Relaxed structures: Re2C

One point defect at a time was put into Re2C: C vacancy; C-on-Re antisite; C interstitial. The perfect cell has 24 atoms. Its lattice was held, and the atoms relaxed.

A neutral C vacancy in Re2C (P63/mmc), 24-atom cell, relaxed in PBEsol (VASP):
{"group": "P-6m2", "cell": {"a": 5.677, "c": 9.833}, "sites": [["C", "1f", "2/3", "1/3", 0.5], ["C", "3j", 0.0035, 0.5017, 0], ["C", "3k", 0.1671, 0.3341, 0.5], ["Re", "2g", 0, 0, 0.3593], ["Re", "2i", "2/3", "1/3", 0.1411], ["Re", "6n", 0.0022, 0.5011, 0.3581], ["Re", "6n", 0.1643, 0.3286, 0.1434]]}

A neutral C-on-Re antisite in Re2C (P63/mmc), 24-atom cell, relaxed in PBEsol (VASP):
{"group": "P3m1", "cell": {"a": 5.677, "c": 9.833}, "sites": [["C", "1a", 0, 0, 0.2469], ["C", "1a", 0, 0, 0.5121], ["C", "1c", "2/3", "1/3", 0.7536], ["C", "3d", 0.1647, 0.3295, 0.7549], ["C", "3d", 0.5003, 0.0007, 0.2541], ["Re", "1a", 0, 0, 0.8879], ["Re", "1c", "2/3", "1/3", 0.1171], ["Re", "1c", "2/3", "1/3", 0.4048], ["Re", "3d", 0.0014, 0.5007, 0.8958], ["Re", "3d", 0.0042, 0.5021, 0.6174], ["Re", "3d", 0.1659, 0.3317, 0.3932], ["Re", "3d", 0.1679, 0.3359, 0.1104]]}

A neutral C interstitial in Re2C (P63/mmc), 24-atom cell, relaxed in PBEsol (VASP):
{"group": "P-3m1", "cell": {"a": 5.677, "c": 9.833}, "sites": [["C", "1b", 0, 0, 0.5], ["C", "2d", "1/3", "2/3", 0.7594], ["C", "6i", 0.1674, 0.3348, 0.2476], ["Re", "2d", "1/3", "2/3", 0.1075], ["Re", "2d", "1/3", "2/3", 0.389], ["Re", "6i", 0.1658, 0.3316, 0.8925], ["Re", "6i", 0.1758, 0.3515, 0.6096]]}
